Relaxed structures: RbYIn2Cl6

In RbYIn2Cl6, every Cl atom was replaced by Br or I. Each began in the structure of RbYIn2Cl6, and the atoms and the lattice relaxed within its symmetry.

RbYIn2Cl6 (R3), relaxed in HSE06 (VASP):
{"group": "R3", "cell": {"a": 7.871, "c": 19.996}, "sites": [["Cl", "9b", 0.0139, 0.7466, 0.5953], ["Cl", "9b", 0.0793, 0.3584, 0.108], ["In", "3a", 0, 0, 0.2099], ["In", "3a", 0, 0, 0.7126], ["Rb", "3a", 0, 0, 0.0004], ["Y", "3a", 0, 0, 0.5096]]}

RbYIn2Cl6 (R3), relaxed in r2SCAN (VASP) (doubtful: it relaxed to a cell whose proportions differ from the given one's by over 8%):
{"group": "R3", "cell": {"a": 7.933, "c": 18.621}, "sites": [["Cl", "9b", 0.0015, 0.7434, 0.6002], ["Cl", "9b", 0.0827, 0.358, 0.1019], ["In", "3a", 0, 0, 0.2135], ["In", "3a", 0, 0, 0.7231], ["Rb", "3a", 0, 0, 0.9921], ["Y", "3a", 0, 0, 0.5073]]}

RbYIn2Br6 (R3), relaxed in HSE06 (VASP):
{"group": "R3", "cell": {"a": 8.202, "c": 21.12}, "sites": [["Br", "9b", 0.0044, 0.7353, 0.5964], ["Br", "9b", 0.0693, 0.3597, 0.1083], ["In", "3a", 0, 0, 0.2047], ["In", "3a", 0, 0, 0.7106], ["Rb", "3a", 0, 0, 0.0017], ["Y", "3a", 0, 0, 0.5115]]}

RbYIn2Br6 (R3), relaxed in r2SCAN (VASP):
{"group": "R3", "cell": {"a": 8.227, "c": 20.198}, "sites": [["Br", "9b", 0.0689, 0.67, 0.2662], ["Br", "9b", 0.0724, 0.3588, 0.1043], ["In", "3a", 0, 0, 0.2056], ["In", "3a", 0, 0, 0.7174], ["Rb", "3a", 0, 0, 0.9974], ["Y", "3a", 0, 0, 0.5105]]}

RbYIn2I6 (R3), relaxed in HSE06 (VASP):
{"group": "R3", "cell": {"a": 8.675, "c": 22.729}, "sites": [["I", "9b", 0.0564, 0.3609, 0.1086], ["I", "9b", 0.063, 0.6768, 0.2646], ["In", "3a", 0, 0, 0.1976], ["In", "3a", 0, 0, 0.7075], ["Rb", "3a", 0, 0, 0.0035], ["Y", "3a", 0, 0, 0.514]]}

RbYIn2Br6 (R3), held on the lattice of RbYIn2Cl6, relaxed in HSE06 (VASP):
{"group": "R3", "cell": {"a": 7.871, "c": 19.996}, "sites": [["Br", "9b", 0.0689, 0.683, 0.2685], ["Br", "9b", 0.0704, 0.3591, 0.1018], ["In", "3a", 0, 0, 0.2002], ["In", "3a", 0, 0, 0.7232], ["Rb", "3a", 0, 0, 0.9953], ["Y", "3a", 0, 0, 0.513]]}

RbYIn2Br6 (R3), held on the lattice of RbYIn2Cl6, relaxed in PBEsol (VASP):
{"group": "R3", "cell": {"a": 7.724, "c": 19.368}, "sites": [["Br", "9b", 0.0755, 0.3576, 0.0989], ["Br", "9b", 0.0841, 0.7104, 0.2746], ["In", "3a", 0, 0, 0.1946], ["In", "3a", 0, 0, 0.7278], ["Rb", "3a", 0, 0, 0.9846], ["Y", "3a", 0, 0, 0.515]]}

RbYIn2Br6 (R3), held on the lattice of RbYIn2Cl6, relaxed in r2SCAN (VASP) (doubtful: it relaxed to a cell whose proportions differ from the given one's by over 8%):
{"group": "R3", "cell": {"a": 7.931, "c": 18.616}, "sites": [["Br", "9b", 0.0791, 0.3518, 0.0959], ["Br", "9b", 0.084, 0.6968, 0.2761], ["In", "3a", 0, 0, 0.2028], ["In", "3a", 0, 0, 0.7365], ["Rb", "3a", 0, 0, 0.976], ["Y", "3a", 0, 0, 0.511]]}
